Monoclinic NbPtTe4 from first principles

This crystal was derived from TaPtS4 (P2/m; itself made from PtSe2 by substitution) by replacing Ta by W, then replacing W by Nb, then replacing S by Te.

Method
We optimised the atoms and lattice with plane-wave PBE+D3(BJ), keeping the symmetry.

Computing times, on virtual CPUs of a shared Intel Xeon (Granite Rapids) server
Method | k-points | One run
PBE+D3(BJ) | 7×11×6 | 3.5 min on 1 CPU
r2SCAN | 7×11×6 | 3.6 min on 2 CPUs
One run is the wall time to compute the 6-atom cell from scratch, at fixed geometry with those k-points, plus any analysis of its bands, orbitals and charges, which differs between methods.

A machine-learned potential finds that this structure, once disturbed, distorts and gains at least 105 meV per atom. The density of states is a broadened average over interpolated bands, and can be 20% or more from the value at the Fermi level itself.

Structure
The crystal is monoclinic, P2/m (No. 10), with a = 5.772 Å, b = 3.823 Å, c = 7.008 Å, β = 91.3°. Its sites are Te 2n (0.743, 1/2, 0.161), 2m (0.281, 0, 0.329); Nb 1f (0, 1/2, 1/2); Pt 1a (0, 0, 0).

Properties
Property | PBE+D3(BJ)
Formation energy (eV/atom) | −0.242
Volume per atom (Å³) | 25.76
Density of states at E_F (states/eV per atom) | 0.65
Highest phonon at Γ (cm⁻¹) | 213

It has no band gap in PBE+D3(BJ), and the states at the Fermi level are mainly Nb d and Te p.

Stability
At 0 K, PBE+D3(BJ) finds it unstable, with imaginary vibration at the zone centre (down to 73i cm⁻¹).